Trigonal Mg4Ta2S9 from first principles

Mg4Ta2S9 was built from Mg4Ta2O9 (P-3c1) by replacing O by S.

Method
We optimised the atoms and lattice with plane-wave PBEsol in VASP, keeping the symmetry. We then ran the hybrid HSE06@PBE (GPAW) and r2SCAN (VASP) on the result. For comparison we relaxed it with the machine-learned potential MACE-MPA-0.

Computing times, on virtual CPUs of a shared server
Method | k-points | One run
PBEsol (VASP) | 4×4×1 | not given
r2SCAN (VASP) | 4×4×1 | not given
HSE06@PBE (GPAW) | 2×2×1 | 1.9 min on 16 CPUs
MACE-MPA-0 | n/a | under 1 s on 1 CPU
One run is the wall time to compute the 30-atom cell from scratch, at fixed geometry with those k-points, plus any analysis of its bands, orbitals and charges, which differs between methods.

The formation energy's elemental references include the S8 molecule.

Properties
Band gap (eV): PBEsol gives 0.99, HSE06@PBE gives 2.09, r2SCAN gives 1.38
Formation energy (eV/atom): PBEsol gives −1.148, MACE-MPA-0 gives −1.115
Volume per atom (Å³): PBEsol gives 19.66, MACE-MPA-0 gives 20.35
Bulk modulus (GPa): MACE-MPA-0 gives 66
Harmonic-mean electron mass (m_e): PBEsol gives 0.467, r2SCAN gives 0.550
Harmonic-mean hole mass (m_e): PBEsol gives 0.55, r2SCAN gives 0.61

In PBEsol the gap is direct; the valence edge is mainly S p; the conduction edge is mainly Ta d.

Stability
At 0 K, MACE-MPA-0 finds no imaginary vibration at the zone centre.

Structure
{"space_group": "P-3c1 (No. 165)", "abc_angstrom": [6.29, 6.29, 17.216], "angles": [90, 90, 120], "sites": [["S", "6f", 0, 0.3003, 0.25], ["S", "12g", 0.337, 0.3154, 0.0846], ["Mg", "4d", 0.3333, 0.6667, 0.0136], ["Mg", "4d", 0.6667, 0.3333, 0.1815], ["Ta", "4c", 0, 0, 0.1515]]}

Mg has 6 S at 2.50 to 2.63 Å; Ta has 6 S at 2.36 to 2.54 Å.